Relaxed structures: HfPtSe2Te2

One point defect at a time was put into HfPtSe2Te2: Hf vacancy; Pt vacancy; Te interstitial. The perfect cell has 24 atoms. Its lattice was held, and the atoms relaxed.

HfPtSe2Te2 (P3m1), relaxed in r2SCAN+D3(BJ):
{"group": "P3m1", "cell": {"a": 3.859, "c": 12.15}, "sites": [["Hf", "1a", 0, 0, 0.4799], ["Pt", "1a", 0, 0, 0.013], ["Se", "1b", "1/3", "2/3", 0.119], ["Se", "1c", "2/3", "1/3", 0.3596], ["Te", "1b", "1/3", "2/3", 0.6305], ["Te", "1c", "2/3", "1/3", 0.898]]}

HfPtSe2Te2 (P3m1), relaxed in rVV10:
{"group": "P3m1", "cell": {"a": 3.93, "c": 12.037}, "sites": [["Hf", "1a", 0, 0, 0.5199], ["Pt", "1a", 0, 0, 0.9873], ["Se", "1b", "1/3", "2/3", 0.8777], ["Se", "1c", "2/3", "1/3", 0.643], ["Te", "1b", "1/3", "2/3", 0.3661], ["Te", "1c", "2/3", "1/3", 0.106]]}

A neutral Hf vacancy in HfPtSe2Te2 (P3m1), 24-atom cell, relaxed in r2SCAN+D3(BJ):
{"group": "P3m1", "cell": {"a": 7.718, "c": 12.15}, "sites": [["Hf", "3d", 0.5058, 0.0115, 0.4598], ["Pt", "1a", 0, 0, 0.0185], ["Pt", "3d", 0.5004, 0.0008, 0.0205], ["Se", "1b", "1/3", "2/3", 0.3488], ["Se", "1c", "2/3", "1/3", 0.1268], ["Se", "3d", 0.166, 0.3319, 0.1245], ["Se", "3d", 0.3207, 0.1604, 0.3605], ["Te", "1b", "1/3", "2/3", 0.9065], ["Te", "1c", "2/3", "1/3", 0.623], ["Te", "3d", 0.1944, 0.3887, 0.6296], ["Te", "3d", 0.3345, 0.1672, 0.9039]]}

A neutral Hf vacancy in HfPtSe2Te2 (P3m1), 24-atom cell, relaxed in rVV10:
{"group": "P3m1", "cell": {"a": 7.86, "c": 12.037}, "sites": [["Hf", "3d", 0.5049, 0.0098, 0.4732], ["Pt", "1a", 0, 0, 0.0101], ["Pt", "3d", 0.5003, 0.0006, 0.0111], ["Se", "1b", "1/3", "2/3", 0.3588], ["Se", "1c", "2/3", "1/3", 0.1229], ["Se", "3d", 0.1666, 0.3332, 0.1203], ["Se", "3d", 0.3296, 0.1648, 0.3657], ["Te", "1b", "1/3", "2/3", 0.8897], ["Te", "1c", "2/3", "1/3", 0.6368], ["Te", "3d", 0.1749, 0.3498, 0.6382], ["Te", "3d", 0.3342, 0.1671, 0.892]]}

A neutral Pt vacancy in HfPtSe2Te2 (P3m1), 24-atom cell, relaxed in r2SCAN+D3(BJ):
{"group": "P3", "cell": {"a": 7.718, "c": 12.15}, "sites": [["Hf", "1b", "1/3", "2/3", 0.4824], ["Hf", "3d", 0.3331, 0.1652, 0.4839], ["Pt", "3d", 0.3344, 0.2053, 0.0111], ["Se", "1a", 0, 0, 0.1168], ["Se", "1c", "2/3", "1/3", 0.362], ["Se", "3d", 0.0084, 0.4632, 0.1045], ["Se", "3d", 0.1652, 0.8328, 0.3625], ["Te", "1a", 0, 0, 0.6369], ["Te", "1c", "2/3", "1/3", 0.8928], ["Te", "3d", 0.0007, 0.502, 0.6336], ["Te", "3d", 0.141, 0.3559, 0.9131]]}

A neutral Pt vacancy in HfPtSe2Te2 (P3m1), 24-atom cell, relaxed in rVV10:
{"group": "P3", "cell": {"a": 7.86, "c": 12.037}, "sites": [["Hf", "1b", "1/3", "2/3", 0.4812], ["Hf", "3d", 0.3331, 0.1647, 0.4831], ["Pt", "3d", 0.3347, 0.2012, 0.012], ["Se", "1a", 0, 0, 0.1218], ["Se", "1c", "2/3", "1/3", 0.3586], ["Se", "3d", 0.0059, 0.4683, 0.1097], ["Se", "3d", 0.165, 0.8326, 0.3591], ["Te", "1a", 0, 0, 0.6397], ["Te", "1c", "2/3", "1/3", 0.8901], ["Te", "3d", 0.0009, 0.5023, 0.636], ["Te", "3d", 0.1448, 0.3533, 0.9086]]}

A neutral Te interstitial in HfPtSe2Te2 (P3m1), 24-atom cell, relaxed in r2SCAN+D3(BJ):
{"group": "P3m1", "cell": {"a": 7.718, "c": 12.15}, "sites": [["Hf", "1a", 0, 0, 0.4849], ["Hf", "3d", 0.0053, 0.5026, 0.4993], ["Pt", "1a", 0, 0, 0.9834], ["Pt", "3d", 0.5026, 0.0053, 0.9877], ["Se", "1b", "1/3", "2/3", 0.3739], ["Se", "1c", "2/3", "1/3", 0.0955], ["Se", "3d", 0.1681, 0.3361, 0.0926], ["Se", "3d", 0.3624, 0.1812, 0.3776], ["Te", "1a", 0, 0, 0.2451], ["Te", "1b", "1/3", "2/3", 0.8774], ["Te", "1c", "2/3", "1/3", 0.6482], ["Te", "3d", 0.1627, 0.3255, 0.643], ["Te", "3d", 0.3337, 0.1669, 0.8711]]}

A neutral Te interstitial in HfPtSe2Te2 (P3m1), 24-atom cell, relaxed in rVV10:
{"group": "P3m1", "cell": {"a": 7.86, "c": 12.037}, "sites": [["Hf", "1a", 0, 0, 0.4869], ["Hf", "3d", 0.0076, 0.5038, 0.496], ["Pt", "1a", 0, 0, 0.9838], ["Pt", "3d", 0.5029, 0.0058, 0.99], ["Se", "1b", "1/3", "2/3", 0.3669], ["Se", "1c", "2/3", "1/3", 0.1025], ["Se", "3d", 0.1698, 0.3396, 0.0974], ["Se", "3d", 0.365, 0.1825, 0.3739], ["Te", "1a", 0, 0, 0.2448], ["Te", "1b", "1/3", "2/3", 0.8763], ["Te", "1c", "2/3", "1/3", 0.6473], ["Te", "3d", 0.1636, 0.3272, 0.6443], ["Te", "3d", 0.335, 0.1675, 0.8697]]}
